Computed properties of SnSi7C4Ge4 (P3m1)

The starting structure is that of SiC (P6_3mc), with 1/2 of the C replaced by Ge and 1/8 of the Si replaced by Sn in one ordered arrangement.

How was it computed?
PBEsol: plane-wave DFT (VASP), gave the structure
PET-OMat-S: machine-learned potential, relaxed for itself

Computing times, on virtual CPUs of a shared server
Method | k-points | One run
PBEsol (VASP) | 11×11×2 | not given
r2SCAN (GPAW) | 11×11×2 | 4.2 min on 8 CPUs
PET-OMat-S | n/a | under 1 s on 1 CPU
One run is the wall time to compute the 16-atom cell from scratch, at fixed geometry with those k-points, plus any analysis of its bands, orbitals and charges, which differs between methods.

The density of states is a broadened average over interpolated bands, and can be 20% or more from the value at the Fermi level itself. The formation energy's elemental references include diamond-cubic C.

Where are the atoms?
The crystal is trigonal (P3m1). Its primitive cell in POSCAR format:
SnSi7C4Ge4
1.0
3.5293 0 0
-1.7647 3.0565 0
0 0 23.7062
C Si Ge Sn
4 7 4 1
Direct
0.3333 0.6667 0.3194
0.6667 0.3333 0.2167
0.6667 0.3333 0.8485
0 0 0.1141
0.3333 0.6667 0.6263
0 0 0.0344
0.6667 0.3333 0.769
0.6667 0.3333 0.3407
0.3333 0.6667 0.2391
0 0 0.4843
0.6667 0.3333 0.1373
0 0 0.5837
0.3333 0.6667 0.9908
0.3333 0.6667 0.7254
0.6667 0.3333 0.4413
0.3333 0.6667 0.8811

What does the calculation predict?
Method | Formation energy (eV/atom) | Bulk modulus (GPa) | Density of states within 0.4 eV of E_F (states/eV per atom)
PBEsol | 0.348 | n/a | 0.15
PET-OMat-S | 0.353 | 98 | n/a

What is known of its stability?
At 0 K, PET-OMat-S finds a vibration that is very soft or unstable. In PBEsol it is unstable against its elements.